Relaxed structures: Rh2Co3Ni

Films of Rh2Co3Ni with (11-20) faces were cut to different thicknesses. Each has the bulk's composition, and bare surfaces. The in-plane lattice was held at the bulk's, and all atoms relaxed.

The (11-20) surface of Rh2Co3Ni (P3m1), 3.9 Å film, spin-polarized, relaxed in PBEsol:
18
Lattice="12.2027 0 0 0 4.4594 0 0 0 15.5746" pbc="T T F"
Rh 11.093 0.711 6.509
Rh 1.108 3.749 6.511
Co 3.181 0.614 6.646
Ni 7.077 0.681 6.66
Co 5.113 3.803 6.666
Co 9.033 3.837 6.68
Rh 1.13 1.533 7.787
Co 5.084 1.553 7.787
Co 9.054 1.583 7.787
Co 3.181 2.883 7.787
Ni 7.061 2.865 7.787
Rh 11.104 2.926 7.787
Co 3.181 0.614 8.929
Ni 7.077 0.681 8.914
Co 5.113 3.803 8.908
Co 9.033 3.837 8.894
Rh 11.093 0.711 9.065
Rh 1.108 3.749 9.064

The (11-20) surface of Rh2Co3Ni (P3m1), 5.1 Å film, spin-polarized, relaxed in PBEsol:
24
Lattice="12.2027 0 0 0 4.4594 0 0 0 16.8619" pbc="T T F"
Rh 11.089 0.749 6.447
Rh 1.111 3.715 6.447
Co 3.154 0.624 6.735
Ni 7.085 0.658 6.75
Co 9.066 3.84 6.738
Co 5.099 3.812 6.771
Rh 1.079 1.496 7.746
Co 3.147 2.901 7.749
Rh 11.126 2.965 7.737
Co 5.093 1.541 7.767
Co 9.073 1.556 7.765
Ni 7.092 2.899 7.758
Co 3.147 0.671 9.112
Ni 7.092 0.669 9.104
Rh 11.126 0.735 9.125
Rh 1.079 3.726 9.116
Co 5.093 3.771 9.095
Co 9.073 3.785 9.097
Co 5.099 1.582 10.091
Co 9.066 1.61 10.124
Co 3.154 2.853 10.126
Ni 7.085 2.888 10.112
Rh 1.111 1.486 10.415
Rh 11.089 2.978 10.415

The (11-20) surface of Rh2Co3Ni (P3m1), 6.4 Å film, spin-polarized, relaxed in PBEsol:
30
Lattice="12.2027 0 0 0 4.4594 0 0 0 18.1492" pbc="T T F"
Rh 11.072 0.743 6.481
Rh 1.122 3.724 6.482
Co 3.206 0.65 6.711
Co 5.116 3.769 6.748
Co 9.017 3.811 6.735
Ni 7.075 0.698 6.756
Rh 1.103 1.505 7.7
Rh 11.11 2.961 7.701
Co 5.094 1.522 7.831
Co 9.049 1.564 7.817
Co 3.182 2.908 7.799
Ni 7.072 2.908 7.836
Co 3.159 0.719 9.075
Ni 7.089 0.715 9.075
Rh 11.098 0.746 9.075
Rh 1.111 3.717 9.075
Co 5.085 3.723 9.075
Co 9.062 3.744 9.075
Co 5.094 1.522 10.318
Co 9.049 1.564 10.332
Ni 7.072 2.908 10.313
Rh 1.103 1.505 10.449
Co 3.182 2.908 10.35
Rh 11.11 2.961 10.448
Co 3.206 0.65 11.439
Ni 7.075 0.698 11.394
Co 5.116 3.769 11.401
Co 9.017 3.811 11.414
Rh 11.072 0.743 11.669
Rh 1.122 3.724 11.667

The (11-20) surface of Rh2Co3Ni (P3m1), 7.7 Å film, spin-polarized, relaxed in PBEsol:
36
Lattice="12.2027 0 0 0 4.4594 0 0 0 19.4366" pbc="T T F"
Rh 11.089 0.743 6.455
Rh 1.108 3.725 6.457
Co 3.211 0.645 6.743
Ni 7.067 0.697 6.781
Co 5.127 3.769 6.779
Co 9.008 3.825 6.765
Rh 1.121 1.515 7.714
Rh 11.09 2.953 7.712
Co 5.094 1.513 7.848
Co 9.041 1.548 7.802
Co 3.192 2.927 7.793
Ni 7.076 2.899 7.875
Rh 11.095 0.742 9.027
Rh 1.114 3.722 9.025
Co 3.176 0.731 9.117
Ni 7.079 0.721 9.119
Co 5.091 3.727 9.115
Co 9.046 3.733 9.12
Co 5.091 1.498 10.322
Co 9.046 1.503 10.317
Co 3.176 2.96 10.319
Ni 7.079 2.951 10.317
Rh 1.114 1.493 10.412
Rh 11.095 2.971 10.41
Co 3.192 0.698 11.644
Ni 7.076 0.669 11.561
Co 5.094 3.742 11.589
Co 9.041 3.778 11.634
Rh 11.09 0.724 11.724
Rh 1.121 3.745 11.722
Co 5.127 1.54 12.657
Co 9.008 1.595 12.672
Co 3.211 2.874 12.694
Ni 7.067 2.926 12.655
Rh 1.108 1.495 12.98
Rh 11.089 2.973 12.981
